Computed properties of FeCo2Ni (Pmm2)

This crystal was modelled from FeCo2Pd (Pmm2; itself made from Co by substitution) by replacing Pd by Ni.

Structure relaxed by PBEsol in the program VASP. Also run on that structure: all-electron LDA (VWN) (FLEUR). Relaxed separately: the machine-learned potential MACE-MPA-0.

Computing times, on virtual CPUs of a shared server
Method | k-points | One run
PBEsol (VASP) | 14×9×9 | not given
LDA (VWN) (FLEUR) | 14×9×9 | 9.7 min on 4 CPUs
MACE-MPA-0 | n/a | under 1 s on 1 CPU
One run is the wall time to compute the 4-atom cell from scratch, at fixed geometry with those k-points, plus any analysis of its bands, orbitals and charges, which differs between methods.

The density of states is a broadened average over interpolated bands, and can be 20% or more from the value at the Fermi level itself. The Fermi velocity is from interpolated bands, which at times puts it 10 to 20% too low. Bulk FeCo2Ni was computed with parallel spins. At its relaxed geometry under PBEsol, the lower of two antiparallel starts ends about 60 meV per magnetic atom higher, and no other order was tried.

The crystal is orthorhombic, Pmm2 (No. 25), with a = 2.449 Å, b = 4.020 Å, c = 4.281 Å. Its sites are Fe 1d (1/2, 1/2, 0.836); Co 1b (0, 1/2, 0.336), 1a (0, 0, 0.661); Ni 1c (1/2, 0, 0.167).

Property | PBEsol | MACE-MPA-0 | LDA (VWN)
Formation energy (eV/atom) | 0.019 | 0.016 | n/a
Spin moment per atom (μB) | 1.55 | n/a | 1.52
Volume per atom (Å³) | 10.54 | 11.20 | n/a
Bulk modulus (GPa) | n/a | 176 | n/a
Density of states at E_F (states/eV per atom) | 0.94 | n/a | 1.06
Mean Fermi velocity (10⁵ m/s) | 2.6 | n/a | 2.4

It has no band gap in PBEsol, and the states at the Fermi level are mainly Co d and Fe d.

At 0 K, MACE-MPA-0 finds no imaginary vibration in a supercell of 64 atoms.